Pd2Pb (Pnma)

This crystal was modelled from Pd2Sn (Pnma) by replacing Sn by Pb.

VASP relaxed the cell in PBEsol, with PBE PAW potentials (Pd, Pb_d), a 450 eV cutoff, Gaussian smearing of 0.1 eV. A copy was also relaxed with the machine-learned potential PET-MAD-S 1.6.

Computing times, on virtual CPUs of a shared Intel Xeon server
Method | k-points | One run
PBEsol (VASP) | 6×8×4 | 2 min on 4 CPUs
r2SCAN (VASP) | 6×8×4 | 2.2 min on 8 CPUs
PET-MAD-S 1.6 | n/a | under 1 s on 1 CPU
One run is the wall time to compute the 12-atom cell from scratch, at fixed geometry with those k-points, plus any analysis of its bands, orbitals and charges, which differs between methods.

The density of states is a broadened average over interpolated bands, and can be 20% or more from the value at the Fermi level itself.

Method | Formation energy (eV/atom) | Volume per atom (Å³) | Bulk modulus (GPa) | Density of states within 0.4 eV of E_F (states/eV per atom)
PBEsol | −0.239 | 17.53 | n/a | 0.42
PET-MAD-S 1.6 | −0.278 | 18.08 | 99 | n/a

It has no band gap in PBEsol, and the states at the Fermi level are mainly Pd d.

At 0 K, PET-MAD-S 1.6 finds no imaginary vibration in a supercell of 48 atoms.

data_Pd2Pb
_symmetry_space_group_name_H-M 'Pnma'
_symmetry_Int_Tables_number 62
_cell_length_a 5.814
_cell_length_b 4.136
_cell_length_c 8.75
_cell_angle_alpha 90
_cell_angle_beta 90
_cell_angle_gamma 90
loop_
_atom_site_label
_atom_site_fract_x
_atom_site_fract_y
_atom_site_fract_z
Pd1 0.097 0.25 0.7702
Pd2 0.1444 0.25 0.428
Pb1 0.1728 0.25 0.1048